Relaxed structures from a DFT study of Bi on La's site in La2O3 (P-3m1)

They can include metastable forms and reference structures, such as a clean host or a free molecule. Learned potentials proposed many of the starting structures, and made any amorphous part.

A periodic cell (BiLa47O72, charge -2), relaxed in r2SCAN:
120
Lattice="-11.8058 -6.8161 0 0 -13.6322 0 -7.8705 0 12.2532" pbc="T T T"
O -5.886 -17.016 0.033
O -9.54 -16.866 0.006
O -3.904 -13.625 0.038
O -3.977 -6.812 0.024
O -1.96 -3.417 0.002
La -9.766 -14.753 1.471
La -5.848 -14.741 1.51
La -11.821 -11.398 1.503
La -7.856 -11.357 1.493
La -3.904 -11.324 1.502
La -9.872 -8.008 1.469
La -5.942 -7.92 1.505
La -2.067 -7.935 1.471
La -7.839 -4.477 1.482
La -3.942 -4.53 1.494
La -1.918 -1.145 1.501
Bi -11.716 -18.1 1.671
O -11.835 -15.762 1.963
O -9.767 -5.749 2.026
O -7.8 -15.848 2.2
O -9.816 -12.484 2.164
O -5.89 -12.468 2.167
O -1.911 -12.471 2.155
O -11.807 -9.149 2.201
O -7.886 -9.1 2.164
O -4.005 -9.066 2.201
O -5.9 -5.657 2.178
O -1.997 -5.677 2.176
O -3.909 -2.274 2.176
O -13.768 -14.8 3.924
O -9.855 -14.788 3.905
O -3.912 -11.355 3.945
O -13.762 -7.939 3.943
O -9.863 -7.932 3.924
O -7.901 -4.528 3.917
O -5.844 -14.726 3.965
O -11.808 -11.428 3.967
O -7.866 -11.352 3.951
O -5.966 -7.918 3.966
O -3.94 -4.545 3.958
La -11.8 -15.914 4.52
La -9.841 -5.671 4.539
La -13.797 -19.33 4.624
La -7.846 -15.876 4.629
La -13.785 -12.519 4.612
La -9.826 -12.513 4.606
La -5.895 -12.47 4.611
La -11.806 -9.125 4.638
La -7.905 -9.075 4.609
La -3.972 -9.066 4.64
La -5.927 -5.66 4.614
La -3.918 -2.275 4.616
O -11.829 -18.184 5.193
O -15.693 -20.414 6.092
O -11.793 -13.69 6.099
O -7.863 -13.616 6.092
O -13.778 -10.24 6.098
O -9.836 -10.238 6.101
O -5.918 -10.199 6.127
O -7.943 -6.77 6.069
O -3.938 -6.819 6.097
O -5.911 -3.407 6.09
O -14.091 -16.857 6.236
O -11.822 -7.179 6.219
O -9.55 -3.221 6.195
La -13.8 -14.803 7.624
La -9.819 -14.776 7.631
La -15.746 -11.363 7.619
La -13.732 -7.966 7.618
La -9.878 -7.964 7.644
La -11.812 -4.534 7.569
La -7.898 -4.493 7.597
La -15.747 -18.129 7.658
La -11.789 -11.411 7.655
La -7.87 -11.345 7.658
La -5.949 -7.947 7.671
La -5.878 -1.093 7.658
O -9.87 -5.671 8.249
O -11.804 -15.925 8.265
O -13.786 -12.497 8.271
O -9.809 -12.486 8.314
O -5.916 -12.473 8.316
O -11.799 -9.177 8.338
O -15.748 -9.096 8.263
O -7.888 -9.089 8.316
O -13.764 -5.661 8.252
O -5.911 -5.677 8.262
O -7.808 -2.211 8.322
O -15.815 -15.856 8.365
O -13.785 -7.934 10.039
O -7.891 -4.543 10.017
O -15.75 -18.183 10.103
O -13.742 -14.76 10.084
O -17.783 -14.749 10.123
O -9.86 -14.749 10.072
O -15.746 -11.361 10.055
O -11.795 -11.44 10.083
O -7.859 -11.339 10.099
O -17.658 -7.894 10.093
O -9.829 -7.942 10.099
O -11.813 -4.538 10.134
La -11.792 -15.905 10.73
La -17.751 -12.469 10.721
La -13.781 -12.497 10.727
La -15.728 -9.075 10.72
La -11.824 -9.121 10.739
La -13.777 -5.688 10.724
La -9.827 -5.669 10.718
La -7.86 -2.257 10.731
La -17.724 -19.289 10.839
La -15.75 -15.877 10.757
La -9.803 -12.492 10.822
La -7.903 -9.099 10.846
O -15.718 -13.603 12.25
O -17.706 -10.243 12.225
O -13.8 -10.223 12.22
O -10.162 -10.079 12.197
O -15.665 -6.851 12.214
O -7.892 -6.676 12.19
O -7.88 -0.346 12.19

A periodic cell (BiLa23O36, charge -2), relaxed in r2SCAN:
60
Lattice="7.8705 0 -6.1266 -3.9353 6.8161 -6.1266 3.9353 6.8161 6.1266" pbc="T T T"
O 1.929 5.647 -8.398
O 5.89 5.678 -8.266
La 5.931 7.955 -7.758
La 3.869 4.466 -7.628
La 1.908 7.81 -7.575
O 3.889 9.007 -7.151
O 5.512 3.473 -6.191
O 0.118 6.61 -6.194
O 6.144 10.347 -6.074
O 3.754 6.408 -6.03
La 5.697 5.665 -4.664
La 3.888 9.107 -4.729
La 7.823 9.052 -4.654
La 0.022 9.189 -4.662
La 5.965 12.49 -4.658
La -1.983 5.548 -4.624
La 1.909 5.62 -4.579
La 3.984 2.215 -4.535
Bi 8.086 2.406 -4.489
O 7.751 4.713 -4.2
O -1.871 7.797 -4.179
O 1.956 7.943 -4.022
O 5.8 7.938 -4.025
O 3.943 11.332 -4.032
O 6.051 1.217 -3.867
O -0.049 4.468 -3.851
O 7.894 11.303 -3.915
O 3.848 4.448 -3.825
O -0.026 9.091 -2.289
O 5.888 5.656 -2.186
O 9.714 5.676 -2.205
O 7.812 8.969 -2.211
O 3.902 9.054 -2.176
O 2.01 12.511 -2.175
O -0.017 2.25 -2.124
O 1.865 5.676 -2.086
O 3.906 2.185 -2.041
La 7.83 4.474 -1.655
La 3.895 4.53 -1.451
La 5.848 7.931 -1.537
La 1.912 7.964 -1.542
La 3.943 11.331 -1.546
La -0.034 11.375 -1.508
La 1.892 1.085 -1.392
La -0.071 4.505 -1.385
La 9.804 7.955 -1.435
O -0.085 7.022 -0.141
O -0.031 13.298 -0.111
O 3.936 6.847 0.013
O 1.958 10.184 -0.018
O 5.824 10.181 -0.016
O 2.155 3.562 0.083
O 5.663 3.607 0.117
O 7.905 6.861 0.064
La 1.976 5.723 1.502
La 5.917 5.692 1.501
La 3.945 9.058 1.537
O 3.912 4.642 2.215
O 1.975 7.966 2.203
O 5.893 7.966 2.245

A periodic cell (BiLa47O72, charge -2), relaxed in r2SCAN:
120
Lattice="-11.8058 -6.8161 0 0 -13.6322 0 -7.8705 0 12.2532" pbc="T T T"
O -7.838 -13.601 0.017
O -3.98 -6.806 0.031
O -5.873 -3.385 0.05
O -9.556 -16.87 0.057
O -3.836 -13.597 0.086
La -9.757 -14.744 1.489
La -5.829 -14.734 1.52
La -11.817 -11.396 1.515
La -7.841 -11.359 1.502
La -3.861 -11.331 1.528
La -9.87 -8.033 1.473
La -5.938 -7.925 1.514
La -2.076 -7.924 1.48
La -7.819 -4.472 1.496
La -3.935 -4.52 1.506
La -1.904 -1.103 1.528
Bi -11.623 -18.057 1.675
O -11.851 -15.723 1.975
O -9.73 -5.79 1.999
O -7.783 -15.84 2.206
O -9.808 -12.475 2.172
O -5.87 -12.464 2.17
O -1.827 -12.421 2.235
O -11.812 -9.148 2.21
O -7.881 -9.104 2.172
O -3.999 -9.07 2.211
O -5.888 -5.659 2.189
O -1.995 -5.671 2.188
O -3.892 -2.265 2.184
O -13.769 -14.796 3.942
O -9.84 -14.774 3.913
O -9.864 -7.938 3.93
O -7.896 -4.527 3.922
O -5.837 -14.726 3.964
O -11.806 -11.429 3.977
O -7.851 -11.351 3.959
O -3.907 -11.356 3.965
O -13.762 -7.935 3.966
O -5.961 -7.92 3.975
O -3.939 -4.544 3.971
La -11.784 -15.905 4.519
La -9.84 -5.668 4.529
La -7.836 -15.872 4.633
La -13.782 -12.517 4.622
La -9.815 -12.5 4.614
La -5.883 -12.473 4.619
La -11.808 -9.131 4.645
La -7.902 -9.073 4.617
La -5.925 -5.664 4.623
La -3.913 -2.273 4.626
La -13.808 -19.334 4.677
La -3.971 -9.067 4.653
O -11.836 -18.181 5.165
O -15.716 -20.423 6.111
O -11.777 -13.679 6.114
O -7.85 -13.612 6.096
O -13.778 -10.247 6.104
O -9.828 -10.235 6.102
O -7.94 -6.779 6.072
O -3.942 -6.82 6.112
O -5.906 -3.406 6.091
O -5.905 -10.195 6.154
O -11.825 -7.169 6.226
O -9.553 -3.222 6.192
O -14.092 -16.862 6.264
La -13.793 -14.801 7.638
La -9.816 -14.772 7.627
La -15.744 -11.366 7.625
La -13.73 -7.978 7.626
La -9.872 -7.958 7.641
La -11.814 -4.535 7.568
La -7.887 -4.495 7.599
La -15.753 -18.123 7.679
La -11.785 -11.412 7.658
La -7.86 -11.34 7.663
La -5.942 -7.952 7.681
La -5.876 -1.091 7.663
O -13.769 -5.667 8.25
O -9.866 -5.665 8.25
O -11.801 -15.925 8.269
O -13.784 -12.497 8.282
O -9.798 -12.48 8.316
O -5.916 -12.476 8.333
O -11.791 -9.178 8.339
O -15.748 -9.1 8.273
O -7.885 -9.085 8.328
O -5.906 -5.683 8.271
O -7.808 -2.215 8.321
O -15.803 -15.848 8.393
O -13.776 -7.938 10.035
O -7.884 -4.544 10.018
O -15.751 -18.175 10.131
O -17.776 -14.754 10.143
O -13.73 -14.758 10.115
O -9.864 -14.747 10.065
O -15.74 -11.365 10.061
O -11.793 -11.445 10.082
O -7.851 -11.335 10.104
O -17.658 -7.9 10.104
O -9.831 -7.934 10.1
O -11.815 -4.537 10.128
La -11.778 -15.917 10.733
La -17.746 -12.47 10.732
La -13.777 -12.488 10.739
La -15.719 -9.074 10.731
La -11.819 -9.129 10.745
La -13.775 -5.694 10.726
La -9.83 -5.659 10.723
La -7.868 -2.258 10.731
La -17.726 -19.298 10.848
La -15.743 -15.871 10.781
La -9.794 -12.489 10.822
La -7.912 -9.096 10.851
O -17.709 -10.247 12.228
O -13.8 -10.224 12.213
O -10.156 -10.076 12.194
O -15.636 -6.866 12.2
O -7.893 -6.661 12.19
O -9.831 -3.415 12.25
O -7.892 -0.341 12.181

A periodic cell (BiLa23O36, charge -2), relaxed in r2SCAN:
60
Lattice="7.8705 0 -6.1266 -3.9353 6.8161 -6.1266 3.9353 6.8161 6.1266" pbc="T T T"
O 1.987 5.638 -8.348
O 5.906 5.691 -8.275
O 3.883 9.065 -8.138
La 1.925 7.892 -7.705
La 5.999 7.992 -7.704
La 3.94 4.515 -7.641
O 5.589 3.527 -6.229
O 0.094 6.666 -6.218
O 5.987 10.18 -6.178
O 3.879 6.745 -6.061
La 5.75 5.685 -4.655
La 3.936 9.084 -4.715
La 5.982 12.514 -4.651
La 3.943 2.278 -4.582
La -1.973 5.577 -4.643
La 1.917 5.687 -4.619
La 7.87 9.039 -4.625
La 0.083 9.184 -4.627
Bi 8.577 2.699 -4.321
O -1.732 7.754 -4.064
O 7.767 4.874 -4.003
O 5.878 7.943 -3.987
O 1.986 7.955 -4.001
O 4.003 11.346 -4.036
O 5.701 1.022 -3.934
O -0.002 4.507 -3.876
O 3.853 4.53 -3.89
O 7.891 11.289 -3.948
O 3.946 9.077 -2.261
O 7.854 9.027 -2.18
O 0.09 9.104 -2.241
O 2.04 12.49 -2.208
O 0.008 2.276 -2.088
O 3.889 2.273 -2.079
O 1.918 5.698 -2.147
O 5.84 5.676 -2.146
O 9.827 5.769 -2.133
La 7.873 4.6 -1.552
La 3.974 11.335 -1.552
La 3.888 4.549 -1.478
La 5.885 7.946 -1.526
La 1.993 7.965 -1.519
La -0.009 11.379 -1.537
La 1.932 1.081 -1.431
La -0.026 4.555 -1.435
La 9.849 8.02 -1.375
O 7.82 6.792 -0.063
O -0.005 6.978 -0.1
O 0.088 13.301 -0.12
O 2.058 3.544 -0.048
O 3.902 6.906 0.001
O 2.043 10.163 0.013
O 5.823 10.197 -0.008
O 5.891 3.471 0.078
La 5.993 5.708 1.487
La 3.953 9.085 1.54
La 2.019 5.751 1.573
O 4.014 4.659 2.145
O 5.903 7.96 2.229
O 1.992 7.993 2.253

A periodic cell (BiLa23O36, charge -4), relaxed in r2SCAN:
60
Lattice="7.8705 0 -6.1266 -3.9353 6.8161 -6.1266 3.9353 6.8161 6.1266" pbc="T T T"
O 1.96 5.644 -8.466
O 5.879 5.584 -8.175
La 5.973 7.929 -7.781
La 1.929 7.859 -7.696
La 3.865 4.466 -7.647
O 3.902 9.102 -7.443
O 5.331 3.243 -6.283
O 0.122 6.6 -6.289
O 3.786 6.509 -6.094
O 6.19 10.243 -6.064
La 3.883 9.118 -4.897
Bi 8.166 2.785 -4.715
La 1.954 5.679 -4.653
La 7.793 8.929 -4.654
La 6.061 12.471 -4.712
La 3.955 2.208 -4.583
La -1.935 5.529 -4.617
La 5.832 5.623 -4.639
La -0.015 9.176 -4.615
O 5.705 7.898 -4.162
O 3.995 11.36 -4.186
O 1.967 7.981 -4.084
O 5.912 1.126 -3.931
O 3.876 4.447 -3.905
O 0.046 4.459 -3.913
O -1.429 7.553 -3.867
O 7.913 11.258 -3.944
O 7.797 6.2 -3.466
O 7.741 9.015 -2.307
O 3.947 9.069 -2.322
O 2.056 12.464 -2.289
O 1.936 5.703 -2.216
O 0.073 9.104 -2.22
O 0.013 2.235 -2.139
O 5.72 5.553 -2.135
O 3.865 2.183 -2.049
O 9.943 5.724 -1.956
La 5.864 7.862 -1.666
La 7.876 4.716 -1.591
La 2.007 7.961 -1.584
La 3.974 11.309 -1.627
La 0.015 4.543 -1.5
La 3.839 4.481 -1.479
La 9.744 8.04 -1.511
La 0.067 11.329 -1.504
La 1.877 1.01 -1.431
O 0.021 6.889 -0.206
O 7.769 6.856 -0.106
O 2.116 10.159 -0.104
O 5.811 10.177 -0.084
O 0.298 13.207 -0.051
O 2.041 3.643 0.035
O 3.913 6.9 -0.046
O 5.663 3.545 0.126
La 5.889 5.666 1.441
La 3.992 9.064 1.476
La 1.893 5.767 1.604
O 3.9 4.642 2.202
O 5.89 7.918 2.208
O 2.042 8.048 2.177

A periodic cell (BiLa23O36, charge -3, atomic moments summing to 0.7 μB), relaxed in r2SCAN:
60
Lattice="7.8705 0 -6.1266 -3.9353 6.8161 -6.1266 3.9353 6.8161 6.1266" pbc="T T T"
O 1.96 5.61 -8.398
O 5.97 5.713 -8.262
La 1.959 7.852 -7.728
La 5.882 7.967 -7.748
La 3.953 4.528 -7.626
O 3.891 9.153 -7.142
O 0.177 6.667 -6.266
O 5.573 3.519 -6.207
O 3.837 6.511 -6.085
O 6.219 10.281 -6
La 3.939 9.09 -4.754
La 0.061 9.251 -4.677
La 3.811 2.314 -4.598
La -1.962 5.594 -4.581
La 5.817 5.611 -4.641
La 1.925 5.7 -4.638
La 7.852 9.021 -4.627
La 6.017 12.394 -4.648
Bi 7.878 1.715 -4.31
O -1.69 7.88 -4.166
O 5.596 1.04 -4.054
O 1.969 8.009 -4.052
O 3.958 11.339 -4.062
O 5.84 7.921 -4.038
O -0.001 4.479 -3.875
O 3.841 4.513 -3.896
O 7.817 4.738 -3.858
O 7.957 11.254 -3.887
O 5.804 5.711 -2.223
O 1.878 5.754 -2.2
O 7.83 9.004 -2.169
O -0.014 9.082 -2.228
O 3.9 9.091 -2.213
O 2.036 12.518 -2.172
O -0.016 2.244 -2.072
O 3.909 2.241 -2.071
O 9.794 5.72 -2.022
La 3.953 11.343 -1.552
La 3.862 4.581 -1.486
La 7.767 4.653 -1.511
La 5.838 7.943 -1.538
La 1.951 7.978 -1.541
La 0.013 11.352 -1.481
La 1.944 1.111 -1.376
La 0.028 4.515 -1.385
La 9.795 8.008 -1.38
O 2.144 3.711 -0.071
O 7.64 6.807 -0.099
O 0.02 6.86 -0.027
O 3.91 6.913 0.002
O 2.003 10.157 0.005
O 5.824 10.192 0.005
O 0.157 13.217 -0.043
O 5.636 3.722 0.112
La 5.905 5.718 1.52
La 3.899 9.065 1.55
La 1.904 5.677 1.591
O 3.897 4.644 2.259
O 1.976 7.947 2.283
O 5.843 7.986 2.286

A periodic cell (BiLa23O36, charge +2), relaxed in HSE06:
60
Lattice="7.8705 0 -6.1266 -3.9353 6.8161 -6.1266 3.9353 6.8161 6.1266" pbc="T T T"
O 5.924 5.68 -8.377
O 1.862 5.767 -8.3
La 3.845 4.639 -7.707
La 1.907 8.03 -7.551
La 5.867 7.859 -7.549
O 3.936 9.086 -7.275
O 2.089 3.429 -6.164
O 7.85 0.455 -6.08
O 6.307 3.199 -6.079
O 4.072 6.485 -6.073
O 7.84 6.574 -6.109
O -0.195 6.965 -6.11
O 6.121 10.505 -6.073
Bi 7.871 2.272 -4.882
La 3.936 9.088 -4.665
La 3.973 2.241 -4.64
La 2.07 5.601 -4.646
La -1.961 5.73 -4.642
La 5.981 5.664 -4.607
La -0.052 9.029 -4.607
La 7.889 9.213 -4.647
La 5.879 12.571 -4.605
O 0.002 4.579 -4.107
O 4.055 4.49 -3.971
O 1.996 7.92 -4.032
O 5.918 7.992 -4.031
O 3.894 11.351 -4.032
O 7.858 11.489 -3.973
O 6.265 1.379 -3.838
O 7.901 4.107 -3.836
O -2.36 8.143 -3.837
O 0 2.273 -2.408
O 9.826 5.697 -2.25
O 3.925 2.255 -2.248
O 2.018 5.608 -2.216
O 6.033 5.728 -2.175
O -0.024 8.953 -2.176
O 7.911 9.168 -2.218
O 1.878 12.49 -2.217
O 3.937 9.088 -2.127
La 1.936 1.146 -1.645
La 0.007 4.512 -1.645
La 4.064 4.576 -1.579
La 1.999 7.87 -1.569
La 5.962 8.022 -1.568
La 9.864 7.973 -1.645
La -0.038 11.234 -1.581
La 3.846 11.375 -1.57
La 7.968 4.557 -1.422
O 1.584 3.163 0.047
O 3.896 6.703 -0.038
O 8.098 6.909 0.016
O 1.889 10.315 -0.04
O 5.551 3.454 0.052
La 3.935 9.089 1.392
La 5.786 5.629 1.48
La 1.921 5.66 1.485
O 1.939 7.935 2.021
O 5.931 7.931 2.021
O 3.829 4.468 2.155

A periodic cell (BiLa23O36, charge +1, net moment 1 μB), relaxed in HSE06:
60
Lattice="7.8705 0 -6.1266 -3.9353 6.8161 -6.1266 3.9353 6.8161 6.1266" pbc="T T T"
O 5.909 5.728 -8.351
O 3.937 9.087 -8.394
O 1.955 5.735 -8.312
La 3.944 4.54 -7.649
La 5.895 7.935 -7.582
La 1.96 7.968 -7.583
O 5.788 3.524 -6.218
O 2.016 3.431 -6.112
O 7.825 6.795 -6.082
O 0.005 6.864 -6.083
O 3.976 6.883 -6.142
O 2.007 10.156 -6.143
O 5.827 10.225 -6.141
La 3.91 2.319 -4.635
La -1.992 5.633 -4.637
La 1.937 5.681 -4.581
La 5.883 5.68 -4.611
La 0.012 9.103 -4.611
La 3.936 9.088 -4.568
La 7.886 9.061 -4.581
La 5.914 12.478 -4.61
Bi 7.875 2.272 -4.432
O 6.048 1.232 -4.041
O 7.884 4.372 -4.039
O -0.018 4.536 -3.966
O -2.121 8.025 -4.037
O 3.926 4.569 -3.946
O 5.899 7.944 -3.935
O 1.964 7.959 -3.934
O 7.856 11.34 -3.948
O 3.946 11.36 -3.935
O 3.975 2.244 -2.222
O 0.001 2.272 -2.167
O 1.944 5.689 -2.163
O 5.958 5.664 -2.184
O 9.796 5.66 -2.222
O -0.039 9.049 -2.185
O 7.875 9.061 -2.164
O 1.99 12.51 -2.164
O 3.936 9.088 -2.121
La 1.966 1.163 -1.491
La -0.023 4.527 -1.49
La 3.93 4.54 -1.523
La 7.891 4.543 -1.455
La 1.957 7.949 -1.516
La 5.911 7.942 -1.518
La 9.864 7.94 -1.49
La 0.001 11.367 -1.521
La 3.942 11.371 -1.519
O 2.12 3.447 -0.089
O -0.037 13.479 -0.091
O 3.932 6.763 0.014
O 7.916 6.787 0.044
O 1.926 10.254 0.014
La 2.022 5.68 1.49
La 5.921 5.706 1.545
La 3.937 9.086 1.523
O 3.964 4.539 2.18
O 1.985 7.939 2.161
O 5.908 7.972 2.161

A periodic cell (BiLa23O36), relaxed in HSE06:
60
Lattice="7.8705 0 -6.1266 -3.9353 6.8161 -6.1266 3.9353 6.8161 6.1266" pbc="T T T"
O 3.937 9.099 -8.405
O 1.956 5.718 -8.304
O 5.912 5.716 -8.32
La 3.945 4.545 -7.636
La 1.96 7.963 -7.622
La 5.909 7.955 -7.621
O 5.734 3.537 -6.194
O 1.97 3.425 -6.114
O 0.005 6.847 -6.109
O 7.853 6.82 -6.111
O 3.942 6.885 -6.15
O 2.014 10.194 -6.148
O 5.847 10.212 -6.146
La 3.934 2.31 -4.617
La -1.992 5.676 -4.616
La 1.94 5.697 -4.59
La 5.894 5.675 -4.607
La -0.004 9.116 -4.609
La 3.934 9.098 -4.598
La 7.88 9.071 -4.591
La 5.921 12.503 -4.609
Bi 7.874 2.281 -4.474
O 5.968 1.185 -3.992
O 7.877 4.483 -3.989
O -2.03 7.995 -3.987
O 3.946 11.373 -3.951
O -0.014 4.548 -3.94
O 3.914 4.576 -3.943
O 1.961 7.969 -3.947
O 5.9 7.95 -3.949
O 7.865 11.339 -3.943
O 3.955 2.263 -2.197
O 1.941 5.704 -2.166
O 5.934 5.687 -2.172
O 9.815 5.686 -2.191
O -0.017 9.077 -2.173
O 3.937 9.1 -2.156
O 7.871 9.069 -2.168
O 1.995 12.524 -2.169
O 0 2.284 -2.134
La 1.971 1.163 -1.481
La -0.014 4.552 -1.482
La 3.923 4.551 -1.51
La 7.877 4.561 -1.496
La 1.963 7.968 -1.513
La 5.902 7.955 -1.512
La 9.85 7.956 -1.482
La 0.008 11.384 -1.507
La 3.943 11.374 -1.515
O 2.162 3.501 -0.064
O -0.01 13.438 -0.063
O 3.939 6.824 0.012
O 7.886 6.819 0.019
O 1.965 10.234 0.01
La 1.995 5.68 1.513
La 5.924 5.715 1.536
La 3.936 9.1 1.529
O 3.967 4.566 2.186
O 1.981 7.954 2.186
O 5.904 7.98 2.185

A periodic cell (BiLa23O36, charge -1, net moment 1 μB), relaxed in HSE06:
60
Lattice="7.8705 0 -6.1266 -3.9353 6.8161 -6.1266 3.9353 6.8161 6.1266" pbc="T T T"
O 1.955 5.678 -8.358
O 5.943 5.714 -8.313
La 1.929 7.9 -7.654
La 5.969 7.943 -7.655
La 3.949 4.526 -7.637
O 3.937 9.088 -7.419
O 5.672 3.506 -6.192
O 0.031 6.81 -6.178
O 3.904 6.531 -6.054
O 6.167 10.34 -6.056
La 3.935 9.088 -4.765
Bi 7.872 2.274 -4.659
La 5.823 5.64 -4.651
La 0.006 9.175 -4.652
La 5.978 12.447 -4.652
La 3.929 2.266 -4.622
La -1.959 5.675 -4.623
La 1.97 5.673 -4.635
La 7.875 9.094 -4.635
O 1.985 7.983 -4.058
O 5.867 7.951 -4.058
O 3.954 11.329 -4.059
O 5.956 1.152 -4.006
O -0.008 4.528 -3.96
O 7.859 4.5 -4.006
O -2.006 7.984 -4.005
O 3.892 4.49 -3.913
O 7.938 11.349 -3.912
O 3.946 2.219 -2.188
O 0.001 2.271 -2.192
O 1.929 5.721 -2.207
O 5.905 5.692 -2.228
O 9.79 5.696 -2.188
O 7.856 9.035 -2.206
O 0.008 9.079 -2.233
O 3.935 9.089 -2.231
O 2.022 12.51 -2.21
La 1.981 7.97 -1.579
La 5.881 7.956 -1.578
La 3.944 11.34 -1.579
La 1.956 1.128 -1.513
La 0.013 4.537 -1.513
La 3.912 4.541 -1.511
La 7.846 4.605 -1.529
La 9.837 7.965 -1.514
La 0.011 11.379 -1.512
O 2.166 3.556 -0.066
O -0.008 6.849 -0.054
O 7.85 6.794 -0.052
O 0.034 13.377 -0.066
O 3.927 6.845 -0.034
O 1.995 10.216 -0.033
O 5.883 10.204 -0.034
O 5.671 3.575 0.069
La 1.968 5.691 1.504
La 5.896 5.681 1.49
La 3.936 9.086 1.493
O 3.911 4.607 2.211
O 1.984 7.951 2.167
O 5.896 7.966 2.167

A periodic cell (BiLa23O36, charge -2), relaxed in HSE06:
60
Lattice="7.8705 0 -6.1266 -3.9353 6.8161 -6.1266 3.9353 6.8161 6.1266" pbc="T T T"
O 1.974 5.682 -8.411
O 5.942 5.728 -8.3
La 1.973 7.895 -7.731
La 5.949 7.985 -7.739
La 3.936 4.509 -7.643
O 3.936 9.085 -7.097
O 5.582 3.544 -6.194
O 0.145 6.769 -6.231
O 3.845 6.462 -6.062
O 6.251 10.327 -6.064
La 5.78 5.654 -4.691
La 3.935 9.089 -4.734
La 0.035 9.204 -4.691
La 5.988 12.409 -4.691
La 3.898 2.291 -4.621
La -1.965 5.629 -4.624
La 1.946 5.688 -4.635
La 7.872 9.065 -4.638
Bi 7.878 2.28 -4.489
O 5.863 1.099 -4.126
O 7.857 4.62 -4.141
O -1.905 7.922 -4.135
O 5.859 7.947 -4.036
O 1.986 7.99 -4.036
O 3.962 11.326 -4.037
O -0.016 4.51 -3.929
O 3.862 4.492 -3.904
O 7.95 11.321 -3.906
O 5.902 5.671 -2.281
O -0.006 9.094 -2.287
O 3.958 2.211 -2.174
O 0.001 2.271 -2.161
O 1.887 5.73 -2.179
O 9.775 5.689 -2.178
O 7.866 8.993 -2.183
O 3.936 9.088 -2.17
O 2.052 12.54 -2.184
La 7.823 4.562 -1.616
La 5.884 7.921 -1.577
La 1.95 7.985 -1.577
La 3.972 11.359 -1.577
La 1.953 1.141 -1.455
La 0.001 4.529 -1.454
La 3.906 4.557 -1.516
La 9.847 7.961 -1.457
La 0.027 11.378 -1.52
O 2.245 3.612 -0.066
O 7.764 6.721 -0.099
O -0.031 6.968 -0.109
O 0.043 13.283 -0.068
O 3.943 6.847 -0.027
O 1.988 10.202 -0.029
O 5.873 10.215 -0.029
O 5.643 3.655 0.062
La 2.01 5.708 1.501
La 5.923 5.694 1.49
La 3.937 9.087 1.51
O 3.93 4.633 2.217
O 2.004 7.955 2.196
O 5.885 7.981 2.195

A periodic cell (BiLa23O36, charge -3, net moment 1 μB), relaxed in HSE06:
60
Lattice="7.8705 0 -6.1266 -3.9353 6.8161 -6.1266 3.9353 6.8161 6.1266" pbc="T T T"
O 1.941 5.585 -8.308
O 5.954 5.666 -8.161
La 6.031 7.992 -7.728
La 3.914 4.452 -7.615
La 1.933 7.818 -7.619
O 3.943 8.958 -7.197
O 5.421 3.299 -6.223
O 0.035 6.689 -6.172
O 6.145 10.399 -6.12
O 3.795 6.387 -5.98
O 7.829 4.88 -5.175
La 5.694 5.627 -4.68
La 3.915 9.071 -4.728
La 7.882 9.094 -4.666
La -0.046 9.204 -4.67
La -1.943 5.646 -4.578
La 1.926 5.65 -4.59
La 5.997 12.473 -4.608
La 4.018 2.199 -4.527
Bi 7.921 2.772 -4.443
O 5.841 7.92 -4.091
O 1.954 7.976 -4.091
O -1.852 7.82 -3.967
O 3.964 11.315 -4.043
O -0.022 4.494 -3.936
O 7.947 11.353 -3.896
O 5.896 1.004 -3.826
O 3.841 4.448 -3.85
O 6.022 5.655 -2.284
O 9.658 5.682 -2.279
O 7.811 8.975 -2.257
O 0.038 9.187 -2.347
O 3.954 9.063 -2.236
O 2.024 12.515 -2.188
O 3.963 2.181 -2.079
O 0.001 2.255 -2.145
O 1.927 5.733 -2.135
La 5.886 7.922 -1.587
La 1.932 8.027 -1.595
La -0.044 11.424 -1.55
La 3.968 4.526 -1.497
La 9.818 7.957 -1.467
La 3.926 11.314 -1.537
La 1.93 1.127 -1.421
La 0.043 4.494 -1.412
La 7.861 4.475 -1.394
O 0.062 7.354 -0.218
O -0.06 13.322 -0.174
O 2.339 3.513 -0.133
O 2.004 10.207 -0.053
O 4.002 6.848 -0.003
O 7.872 6.804 0.017
O 5.806 10.151 -0.039
O 5.753 3.673 0.068
La 5.941 5.715 1.53
La 2.049 5.758 1.454
La 3.978 9.078 1.516
O 3.942 4.674 2.178
O 2.015 7.984 2.176
O 5.908 7.98 2.245

A periodic cell (BiLa23O36, charge -4), relaxed in HSE06:
60
Lattice="7.8705 0 -6.1266 -3.9353 6.8161 -6.1266 3.9353 6.8161 6.1266" pbc="T T T"
O 1.952 5.646 -8.424
O 5.95 5.634 -8.105
La 2.02 7.901 -7.755
La 3.882 4.48 -7.653
La 6.028 7.966 -7.733
O 4.003 9.031 -7.103
O 5.214 3.201 -6.344
O 0.07 6.647 -6.229
O 3.741 6.425 -6.059
O 6.302 10.298 -6.055
La 3.918 9.08 -4.779
La 5.73 5.577 -4.651
La 1.914 5.698 -4.65
La 7.864 9.023 -4.682
La 6.041 12.384 -4.701
La 3.955 2.227 -4.564
La -1.919 5.633 -4.573
La -0.021 9.203 -4.646
Bi 7.424 2.79 -4.238
O 5.855 0.936 -4.068
O 5.823 7.881 -4.149
O 1.95 8.009 -4.08
O 3.994 11.337 -4.129
O 0.014 4.486 -3.85
O 3.793 4.468 -3.916
O 7.91 5.126 -3.915
O -1.581 7.724 -3.888
O 7.967 11.31 -3.914
O 7.767 8.96 -2.345
O 3.94 9.091 -2.266
O 2.072 12.506 -2.263
O 1.947 5.745 -2.207
O 5.814 5.729 -2.236
O 0.072 9.158 -2.24
O 3.944 2.146 -2.087
O 0.004 2.271 -2.066
O 9.854 5.722 -2.024
La 7.804 4.592 -1.596
La 5.857 7.938 -1.597
La 1.982 7.99 -1.585
La 3.968 11.345 -1.59
La 3.937 4.491 -1.54
La 9.761 8.028 -1.467
La 0.063 11.398 -1.505
La 1.926 1.065 -1.422
La 0.114 4.542 -1.434
O 0.12 6.999 -0.176
O 2.238 3.684 -0.096
O 7.698 6.831 -0.102
O 5.759 10.198 -0.062
O 0.288 13.295 -0.074
O 5.687 3.658 0.048
O 3.946 6.918 0.008
O 2.085 10.183 -0.041
La 5.941 5.705 1.461
La 2.067 5.754 1.528
La 3.961 9.098 1.529
O 3.957 4.638 2.221
O 2.029 7.989 2.223
O 5.867 7.969 2.24
